Relaxed structures: ZnCdGaAl3O8

In ZnCdGaAl3O8, every Al atom was replaced by Sc or In. Each began in the structure of ZnCdGaAl3O8, and the atoms and the lattice relaxed within its symmetry.

ZnCdGaAl3O8 (R3m), relaxed in r2SCAN+D3(BJ):
{"group": "R3m", "cell": {"a": 5.817, "c": 14.494}, "sites": [["Al", "9b", 0.1674, 0.3348, 0.3332], ["Cd", "3a", 0, 0, 0.8721], ["Ga", "3a", 0, 0, 0.5005], ["O", "3a", 0, 0, 0.2645], ["O", "3a", 0, 0, 0.7299], ["O", "9b", 0.0472, 0.5236, 0.26], ["O", "9b", 0.1835, 0.367, 0.0759], ["Zn", "3a", 0, 0, 0.1258]]}

ZnCdGaSc3O8 (R3m), relaxed in PBEsol:
{"group": "R3m", "cell": {"a": 6.237, "c": 14.903}, "sites": [["Cd", "3a", 0, 0, 0.877], ["Ga", "3a", 0, 0, 0.4996], ["O", "3a", 0, 0, 0.2598], ["O", "3a", 0, 0, 0.7342], ["O", "9b", 0.0468, 0.5234, 0.2511], ["O", "9b", 0.1804, 0.3607, 0.083], ["Sc", "9b", 0.1669, 0.3338, 0.3334], ["Zn", "3a", 0, 0, 0.1268]]}

ZnCdGaSc3O8 (R3m), relaxed in r2SCAN+D3(BJ):
{"group": "R3m", "cell": {"a": 6.239, "c": 14.886}, "sites": [["Cd", "3a", 0, 0, 0.8773], ["Ga", "3a", 0, 0, 0.4998], ["O", "3a", 0, 0, 0.2594], ["O", "3a", 0, 0, 0.7344], ["O", "9b", 0.0474, 0.5237, 0.2507], ["O", "9b", 0.1806, 0.3613, 0.0834], ["Sc", "9b", 0.1669, 0.3339, 0.3334], ["Zn", "3a", 0, 0, 0.1266]]}

ZnCdGaIn3O8 (R3m), relaxed in PBEsol:
{"group": "R3m", "cell": {"a": 6.351, "c": 15.258}, "sites": [["Cd", "3a", 0, 0, 0.8772], ["Ga", "3a", 0, 0, 0.5007], ["In", "9b", 0.001, 0.5005, 0.0002], ["O", "3a", 0, 0, 0.2562], ["O", "3a", 0, 0, 0.7375], ["O", "9b", 0.0453, 0.5226, 0.2475], ["O", "9b", 0.1806, 0.3612, 0.0863], ["Zn", "3a", 0, 0, 0.1263]]}

ZnCdGaIn3O8 (R3m), relaxed in r2SCAN+D3(BJ):
{"group": "R3m", "cell": {"a": 6.339, "c": 15.196}, "sites": [["Cd", "3a", 0, 0, 0.8776], ["Ga", "3a", 0, 0, 0.5007], ["In", "9b", 0.0008, 0.5004, 0.0002], ["O", "3a", 0, 0, 0.2564], ["O", "3a", 0, 0, 0.7373], ["O", "9b", 0.0463, 0.5231, 0.2475], ["O", "9b", 0.1808, 0.3615, 0.0863], ["Zn", "3a", 0, 0, 0.1262]]}

ZnCdGaSc3O8 (R3m), held on the lattice of ZnCdGaAl3O8, relaxed in r2SCAN:
{"group": "R3m", "cell": {"a": 5.835, "c": 14.531}, "sites": [["Cd", "3a", 0, 0, 0.1261], ["Ga", "3a", 0, 0, 0.501], ["O", "3a", 0, 0, 0.2644], ["O", "3a", 0, 0, 0.7432], ["O", "9b", 0.0226, 0.5113, 0.248], ["O", "9b", 0.1889, 0.3777, 0.083], ["Sc", "9b", 0.1673, 0.3347, 0.3332], ["Zn", "3a", 0, 0, 0.8727]]}

ZnCdGaSc3O8 (R3m), held on the lattice of ZnCdGaAl3O8, relaxed in PBEsol:
{"group": "R3m", "cell": {"a": 5.842, "c": 14.538}, "sites": [["Cd", "3a", 0, 0, 0.1259], ["Ga", "3a", 0, 0, 0.5013], ["O", "3a", 0, 0, 0.2643], ["O", "3a", 0, 0, 0.7428], ["O", "9b", 0.0218, 0.5109, 0.2485], ["O", "9b", 0.1887, 0.3774, 0.0828], ["Sc", "9b", 0.1673, 0.3345, 0.3332], ["Zn", "3a", 0, 0, 0.8723]]}

ZnCdGaSc3O8 (R3m), held on the lattice of ZnCdGaAl3O8, relaxed in r2SCAN+D3(BJ):
{"group": "R3m", "cell": {"a": 5.817, "c": 14.494}, "sites": [["Cd", "3a", 0, 0, 0.874], ["Ga", "3a", 0, 0, 0.4989], ["O", "3a", 0, 0, 0.2566], ["O", "3a", 0, 0, 0.7357], ["O", "9b", 0.0443, 0.5222, 0.2503], ["O", "9b", 0.1778, 0.3556, 0.0854], ["Sc", "9b", 0.0014, 0.5007, 0.0001], ["Zn", "3a", 0, 0, 0.1274]]}
